Relaxed structures: Sn2GeSi9

One point defect at a time was put into Sn2GeSi9: Si vacancy (next to 1 Ge, 1 Si and 2 Sn); Ge interstitial; Cu interstitial. The perfect cell has 36 atoms. Its lattice was held, and the atoms relaxed.

Sn2GeSi9 (P31m), relaxed in r2SCAN:
{"group": "P31m", "cell": {"a": 6.883, "c": 6.582}, "sites": [["Ge", "1a", 0, 0, 0.063], ["Si", "1a", 0, 0, 0.434], ["Si", "2b", "1/3", "2/3", 0.4588], ["Si", "3c", 0, 0.3146, 0.9224], ["Si", "3c", 0, 0.3285, 0.563], ["Sn", "2b", "1/3", "2/3", 0.0646]]}

Sn2GeSi9 (P31m), relaxed in r2SCAN+rVV10:
{"group": "P31m", "cell": {"a": 6.866, "c": 6.569}, "sites": [["Ge", "1a", 0, 0, 0.0633], ["Si", "1a", 0, 0, 0.4338], ["Si", "2b", "1/3", "2/3", 0.4588], ["Si", "3c", 0, 0.3146, 0.9223], ["Si", "3c", 0, 0.3284, 0.5629], ["Sn", "2b", "1/3", "2/3", 0.0649]]}

A neutral Si vacancy (next to 1 Ge, 1 Si and 2 Sn) in Sn2GeSi9 (P31m), 36-atom cell, relaxed in r2SCAN:
35
Lattice="-5.9609 -3.4415 6.582 -5.9609 3.4415 -6.582 0 -6.883 -6.582" pbc="T T T"
Si -5.971 -1.141 -10.276
Si -3.959 -4.55 -10.175
Si -7.94 -4.598 -10.14
Si -6.028 -5.843 -7.1
Si -1.797 -5.642 -7.076
Si -7.873 -2.326 -7.072
Si -4.08 -2.233 -7.058
Si -5.896 1.098 -7.072
Sn -8.271 -4.801 -6.235
Ge -5.964 -1.146 -6.158
Sn -3.984 -4.595 -6.138
Si -5.917 -8.056 -3.706
Si -5.956 -1.15 -3.724
Si -7.974 -4.621 -3.593
Si -9.923 -1.15 -3.558
Si -3.982 -4.599 -3.548
Si -1.982 -1.135 -3.548
Si -5.967 -5.787 -2.873
Si -1.969 -5.728 -2.86
Si -7.91 -2.298 -2.898
Si -3.997 -2.281 -2.888
Si -5.939 1.117 -2.898
Si -9.978 -5.711 -2.826
Si -5.947 -5.948 -0.494
Si -7.889 -2.182 -0.518
Si -4.086 -2.23 -0.524
Sn -9.912 -0.761 0.347
Ge -5.743 -8.156 0.449
Sn -7.947 -4.577 0.444
Sn -3.989 -4.59 0.406
Ge -5.964 -1.145 0.394
Sn -1.993 -1.133 0.406
Si -5.959 -5.755 3.722
Si -7.907 -2.264 3.709
Si -3.952 -2.307 3.697

A neutral Si vacancy (next to 1 Ge, 1 Si and 2 Sn) in Sn2GeSi9 (P31m), 36-atom cell, relaxed in PBEsol:
35
Lattice="-5.946 -3.4329 6.5607 -5.946 3.4329 -6.5607 0 -6.8658 -6.5607" pbc="T T T"
Si -5.946 -1.144 -10.262
Si -3.949 -4.538 -10.153
Si -7.927 -4.592 -10.095
Si -6.026 -5.817 -7.074
Si -1.777 -5.62 -7.054
Si -7.854 -2.312 -7.052
Si -5.888 1.092 -7.052
Si -4.067 -2.229 -7.037
Sn -8.294 -4.786 -6.239
Sn -3.968 -4.586 -6.117
Ge -5.947 -1.143 -6.132
Si -5.893 -8.041 -3.679
Si -5.941 -1.147 -3.706
Si -7.954 -4.61 -3.593
Si -3.969 -4.589 -3.532
Si -9.897 -1.138 -3.535
Si -1.974 -1.134 -3.532
Si -5.953 -5.771 -2.868
Si -1.957 -5.714 -2.86
Si -7.892 -2.295 -2.891
Si -3.986 -2.276 -2.886
Si -5.922 1.116 -2.891
Si -9.95 -5.699 -2.825
Si -5.931 -5.95 -0.493
Si -7.886 -2.172 -0.513
Si -4.088 -2.217 -0.526
Sn -9.912 -0.723 0.322
Ge -5.651 -8.181 0.418
Sn -7.922 -4.569 0.444
Sn -3.985 -4.573 0.41
Ge -5.96 -1.136 0.405
Sn -1.996 -1.128 0.41
Si -5.94 -5.747 3.701
Si -7.889 -2.258 3.692
Si -3.944 -2.3 3.77

A neutral Si vacancy (next to 1 Ge, 1 Si and 2 Sn) in Sn2GeSi9 (P31m), 36-atom cell, relaxed in r2SCAN+rVV10:
35
Lattice="-5.9459 -3.4329 6.5693 -5.9459 3.4329 -6.5693 0 -6.8657 -6.5693" pbc="T T T"
Si -5.954 -1.14 -10.261
Si -3.949 -4.537 -10.16
Si -7.921 -4.588 -10.119
Si -6.017 -5.827 -7.086
Si -1.787 -5.626 -7.063
Si -7.854 -2.318 -7.06
Si -5.884 1.095 -7.06
Si -4.069 -2.228 -7.043
Sn -8.266 -4.791 -6.231
Sn -3.973 -4.585 -6.125
Ge -5.948 -1.143 -6.144
Si -5.898 -8.038 -3.694
Si -5.941 -1.147 -3.717
Si -7.955 -4.61 -3.591
Si -3.972 -4.588 -3.541
Si -9.897 -1.145 -3.549
Si -1.976 -1.132 -3.541
Si -5.953 -5.772 -2.869
Si -1.962 -5.714 -2.857
Si -7.89 -2.294 -2.894
Si -3.987 -2.275 -2.885
Si -5.922 1.114 -2.894
Si -9.953 -5.697 -2.821
Si -5.931 -5.938 -0.494
Si -7.872 -2.174 -0.517
Si -4.079 -2.222 -0.525
Sn -9.894 -0.745 0.339
Ge -5.709 -8.147 0.443
Sn -7.926 -4.565 0.445
Sn -3.98 -4.577 0.408
Ge -5.951 -1.141 0.398
Sn -1.99 -1.13 0.408
Si -5.943 -5.742 3.712
Si -7.887 -2.257 3.7
Si -3.94 -2.302 3.718

A neutral Ge interstitial in Sn2GeSi9 (P31m), 36-atom cell, relaxed in r2SCAN:
37
Lattice="-5.9609 -3.4415 6.582 -5.9609 3.4415 -6.582 0 -6.883 -6.582" pbc="T T T"
Si -5.948 -1.078 -10.216
Si -7.992 -4.508 -10.101
Si -3.964 -4.512 -10.065
Si -6.006 -5.792 -7.068
Si -1.818 -5.576 -7.058
Si -7.843 -2.172 -7.057
Si -10.052 -5.616 -7.046
Si -4.091 -2.154 -7.031
Si -5.951 1.069 -7.031
Sn -7.992 -4.506 -6.07
Sn -3.961 -4.505 -6.107
Ge -5.979 -1.096 -6.109
Si -5.91 -7.939 -3.707
Si -5.994 -1.104 -3.666
Si -3.98 -4.575 -3.519
Si -7.957 -4.535 -3.481
Si -9.947 -1.089 -3.481
Si -1.969 -1.084 -3.483
Si -4.026 -2.259 -2.853
Si -6.01 1.178 -2.853
Si -9.963 -5.658 -2.799
Si -5.972 -5.714 -2.825
Si -1.958 -5.657 -2.837
Si -7.943 -2.229 -2.809
Ge -3.884 0.114 -1.63
Si -5.969 -5.805 -0.464
Si -4.099 -2.213 -0.486
Si -7.857 -2.18 -0.449
Ge -5.909 -7.938 0.525
Sn -3.978 -4.575 0.512
Sn -7.948 -4.533 0.498
Sn -9.94 -1.082 0.498
Ge -5.978 -1.095 0.452
Sn -1.962 -1.085 0.475
Si -7.84 -2.17 3.75
Si -5.961 -5.706 3.783
Si -4.014 -2.222 3.757

A neutral Ge interstitial in Sn2GeSi9 (P31m), 36-atom cell, relaxed in PBEsol:
37
Lattice="-5.946 -3.4329 6.5607 -5.946 3.4329 -6.5607 0 -6.8658 -6.5607" pbc="T T T"
Si -5.937 -1.077 -10.174
Si -7.979 -4.497 -10.068
Si -3.946 -4.508 -10.013
Si -6.002 -5.773 -7.048
Si -10.029 -5.61 -7.031
Si -1.79 -5.549 -7.04
Si -7.82 -2.165 -7.041
Si -4.083 -2.15 -7.005
Si -5.939 1.065 -7.005
Sn -7.982 -4.489 -6.05
Sn -3.946 -4.499 -6.092
Ge -5.964 -1.093 -6.076
Si -5.88 -7.91 -3.704
Si -5.975 -1.099 -3.642
Si -3.974 -4.569 -3.507
Si -7.941 -4.524 -3.467
Si -9.924 -1.09 -3.467
Si -1.966 -1.07 -3.453
Si -4.013 -2.265 -2.856
Si -6.003 1.183 -2.856
Si -5.965 -5.698 -2.824
Si -9.942 -5.648 -2.79
Si -1.954 -5.643 -2.835
Si -7.921 -2.223 -2.803
Ge -3.871 0.116 -1.625
Si -5.962 -5.787 -0.47
Si -4.09 -2.218 -0.487
Si -7.846 -2.179 -0.446
Ge -5.966 -1.094 0.443
Ge -5.878 -7.909 0.535
Sn -3.969 -4.575 0.51
Sn -7.932 -4.524 0.512
Sn -9.92 -1.082 0.512
Sn -1.959 -1.075 0.469
Si -4.007 -2.224 3.737
Si -7.794 -2.149 3.722
Si -5.952 -5.693 3.77

A neutral Ge interstitial in Sn2GeSi9 (P31m), 36-atom cell, relaxed in r2SCAN+rVV10:
37
Lattice="-5.9459 -3.4329 6.5693 -5.9459 3.4329 -6.5693 0 -6.8657 -6.5693" pbc="T T T"
Si -5.934 -1.076 -10.196
Si -7.974 -4.496 -10.083
Si -3.953 -4.502 -10.044
Si -5.994 -5.776 -7.055
Si -10.027 -5.602 -7.033
Si -1.808 -5.559 -7.045
Si -7.824 -2.167 -7.044
Si -4.082 -2.148 -7.017
Si -5.937 1.065 -7.017
Sn -7.974 -4.494 -6.056
Sn -3.951 -4.494 -6.094
Ge -5.965 -1.093 -6.094
Si -5.893 -7.918 -3.704
Si -5.979 -1.101 -3.659
Si -3.971 -4.564 -3.514
Si -7.937 -4.523 -3.474
Si -9.921 -1.086 -3.474
Si -1.965 -1.079 -3.474
Si -4.015 -2.256 -2.851
Si -5.997 1.177 -2.851
Si -5.957 -5.699 -2.821
Si -9.939 -5.644 -2.794
Si -1.953 -5.643 -2.833
Si -7.922 -2.223 -2.804
Ge -3.874 0.114 -1.622
Si -5.955 -5.79 -0.464
Si -4.088 -2.21 -0.486
Si -7.837 -2.174 -0.448
Ge -5.891 -7.916 0.527
Sn -3.968 -4.565 0.513
Sn -7.929 -4.522 0.5
Sn -9.916 -1.08 0.5
Ge -5.962 -1.092 0.451
Sn -1.957 -1.081 0.475
Si -7.817 -2.163 3.74
Si -4.004 -2.217 3.748
Si -5.947 -5.693 3.775

A neutral Cu interstitial in Sn2GeSi9 (P31m), 36-atom cell, relaxed in r2SCAN:
37
Lattice="-5.9609 -3.4415 6.582 -5.9609 3.4415 -6.582 0 -6.883 -6.582" pbc="T T T"
Si -5.963 -1.087 -10.244
Si -7.965 -4.521 -10.064
Si -3.976 -4.533 -10.087
Si -5.933 -5.831 -7.037
Si -10.039 -5.612 -7.03
Si -1.873 -5.608 -7.029
Si -7.838 -2.169 -7.04
Si -4.091 -2.176 -7.045
Si -5.971 1.079 -7.045
Sn -7.936 -4.526 -6.102
Sn -3.968 -4.519 -6.068
Ge -5.962 -1.086 -6.124
Si -5.944 -7.959 -3.651
Si -5.977 -1.094 -3.685
Si -7.952 -4.532 -3.504
Si -3.977 -4.544 -3.482
Si -9.942 -1.086 -3.504
Si -1.993 -1.084 -3.505
Si -9.969 -5.663 -2.823
Si -5.966 -5.707 -2.809
Si -1.961 -5.659 -2.816
Si -7.927 -2.22 -2.823
Si -4.02 -2.206 -2.83
Si -5.961 1.156 -2.83
Cu -3.895 0.108 -1.742
Si -7.847 -2.174 -0.457
Si -4.096 -2.13 -0.455
Si -5.959 -5.795 -0.448
Ge -5.946 -7.96 0.48
Sn -7.96 -4.53 0.479
Sn -3.967 -4.517 0.48
Sn -9.944 -1.095 0.479
Ge -5.986 -1.1 0.503
Sn -1.977 -1.084 0.514
Si -5.969 -5.709 3.759
Si -7.907 -2.209 3.763
Si -4.006 -2.22 3.773

A neutral Cu interstitial in Sn2GeSi9 (P31m), 36-atom cell, relaxed in PBEsol:
37
Lattice="-5.946 -3.4329 6.5607 -5.946 3.4329 -6.5607 0 -6.8658 -6.5607" pbc="T T T"
Si -5.951 -1.086 -10.204
Si -7.945 -4.514 -10.021
Si -3.963 -4.527 -10.04
Si -5.911 -5.818 -7.03
Si -10.018 -5.601 -7.014
Si -1.876 -5.599 -7.021
Si -7.822 -2.166 -7.025
Si -4.082 -2.17 -7.032
Si -5.956 1.076 -7.032
Sn -7.914 -4.523 -6.078
Ge -5.95 -1.085 -6.092
Sn -3.96 -4.507 -6.04
Si -5.961 -1.091 -3.664
Si -5.924 -7.935 -3.632
Si -7.934 -4.521 -3.486
Si -3.972 -4.531 -3.46
Si -9.918 -1.085 -3.486
Si -1.992 -1.076 -3.48
Si -9.944 -5.652 -2.823
Si -5.953 -5.693 -2.804
Si -1.957 -5.645 -2.812
Si -7.905 -2.214 -2.822
Si -4.008 -2.202 -2.826
Si -5.947 1.156 -2.826
Cu -3.871 0.115 -1.748
Si -5.949 -5.783 -0.454
Si -7.822 -2.166 -0.466
Si -4.084 -2.118 -0.469
Ge -5.938 -7.944 0.489
Sn -7.942 -4.515 0.489
Sn -3.964 -4.5 0.483
Sn -9.917 -1.095 0.489
Ge -5.967 -1.095 0.514
Sn -1.973 -1.083 0.52
Si -5.957 -5.692 3.738
Si -7.878 -2.198 3.74
Si -3.996 -2.216 3.757

A neutral Cu interstitial in Sn2GeSi9 (P31m), 36-atom cell, relaxed in r2SCAN+rVV10:
37
Lattice="-5.9459 -3.4329 6.5693 -5.9459 3.4329 -6.5693 0 -6.8657 -6.5693" pbc="T T T"
Si -5.949 -1.084 -10.225
Si -3.966 -4.522 -10.066
Si -7.945 -4.509 -10.044
Si -5.92 -5.817 -7.024
Si -10.013 -5.597 -7.017
Si -1.866 -5.593 -7.017
Si -7.817 -2.163 -7.028
Si -4.082 -2.171 -7.033
Si -5.957 1.076 -7.033
Sn -7.917 -4.513 -6.088
Sn -3.959 -4.509 -6.055
Ge -5.947 -1.083 -6.11
Si -5.963 -1.092 -3.679
Si -5.928 -7.938 -3.645
Si -7.932 -4.521 -3.497
Si -3.967 -4.533 -3.474
Si -9.917 -1.083 -3.497
Si -1.989 -1.081 -3.497
Si -5.951 -5.693 -2.805
Si -9.944 -5.649 -2.82
Si -1.955 -5.644 -2.812
Si -7.908 -2.215 -2.819
Si -4.011 -2.201 -2.826
Si -5.947 1.153 -2.826
Cu -3.879 0.111 -1.733
Si -7.829 -2.169 -0.458
Si -4.087 -2.126 -0.455
Si -5.943 -5.781 -0.448
Ge -5.93 -7.939 0.482
Sn -7.941 -4.52 0.481
Sn -3.957 -4.507 0.481
Sn -9.92 -1.091 0.481
Ge -5.974 -1.099 0.504
Sn -1.973 -1.081 0.514
Si -5.954 -5.695 3.749
Si -7.884 -2.202 3.753
Si -3.995 -2.214 3.764
